Relaxed structures: V3SnO8

In V3SnO8, every V atom was replaced by Cr, Nb or Ta. Each began in the structure of V3SnO8, and the atoms and the lattice relaxed within its symmetry.

Cr3SnO8 (P2), spin-polarized, relaxed in PBEsol (VASP):
{"group": "P2", "cell": {"a": 4.394, "b": 5.466, "c": 4.941, "beta": 91.15}, "sites": [["Cr", "1b", 0, 0.3237, 0.5], ["Cr", "1c", 0.5, 0.5091, 0], ["Cr", "1d", 0.5, 0.8055, 0.5], ["O", "2e", 0.2348, 0.2965, 0.8274], ["O", "2e", 0.2406, 0.0504, 0.3545], ["O", "2e", 0.265, 0.5473, 0.3291], ["O", "2e", 0.2863, 0.7678, 0.8208], ["Sn", "1a", 0, 0.0026, 0]]}

Nb3SnO8 (P2), relaxed in PBEsol (VASP):
{"group": "P2", "cell": {"a": 4.913, "b": 5.842, "c": 5.276, "beta": 91.32}, "sites": [["Nb", "1b", 0, 0.3363, 0.5], ["Nb", "1c", 0.5, 0.4905, 0], ["Nb", "1d", 0.5, 0.84, 0.5], ["O", "2e", 0.237, 0.31, 0.8177], ["O", "2e", 0.2386, 0.0578, 0.3891], ["O", "2e", 0.255, 0.5346, 0.3183], ["O", "2e", 0.327, 0.7609, 0.8099], ["Sn", "1a", 0, 0.9715, 0]]}

Ta3SnO8 (P2), relaxed in PBEsol (VASP):
{"group": "P2", "cell": {"a": 4.895, "b": 5.845, "c": 5.322, "beta": 91.56}, "sites": [["O", "2e", 0.2334, 0.3152, 0.817], ["O", "2e", 0.2416, 0.0578, 0.395], ["O", "2e", 0.2597, 0.536, 0.3192], ["O", "2e", 0.3239, 0.7624, 0.8124], ["Sn", "1a", 0, 0.9747, 0], ["Ta", "1b", 0, 0.3242, 0.5], ["Ta", "1c", 0.5, 0.4962, 0], ["Ta", "1d", 0.5, 0.8268, 0.5]]}

Ta3SnO8 (P2), held on the lattice of V3SnO8, relaxed in r2SCAN (VASP):
{"group": "P2", "cell": {"a": 4.539, "b": 5.51, "c": 4.939, "beta": 90.63}, "sites": [["O", "2e", 0.1854, 0.5908, 0.2737], ["O", "2e", 0.2285, 0.2594, 0.8418], ["O", "2e", 0.2432, 0.0587, 0.3506], ["O", "2e", 0.2967, 0.7834, 0.8347], ["Sn", "1a", 0, 0.9805, 0], ["Ta", "1b", 0, 0.3341, 0.5], ["Ta", "1c", 0.5, 0.4883, 0], ["Ta", "1d", 0.5, 0.7773, 0.5]]}

Ta3SnO8 (P2), held on the lattice of V3SnO8, relaxed in PBEsol (VASP):
{"group": "P2", "cell": {"a": 4.508, "b": 5.518, "c": 4.919, "beta": 90.73}, "sites": [["O", "2e", 0.1859, 0.59, 0.2755], ["O", "2e", 0.231, 0.26, 0.8399], ["O", "2e", 0.2459, 0.0586, 0.3537], ["O", "2e", 0.2943, 0.7811, 0.835], ["Sn", "1a", 0, 0.9823, 0], ["Ta", "1b", 0, 0.3334, 0.5], ["Ta", "1c", 0.5, 0.4904, 0], ["Ta", "1d", 0.5, 0.7791, 0.5]]}
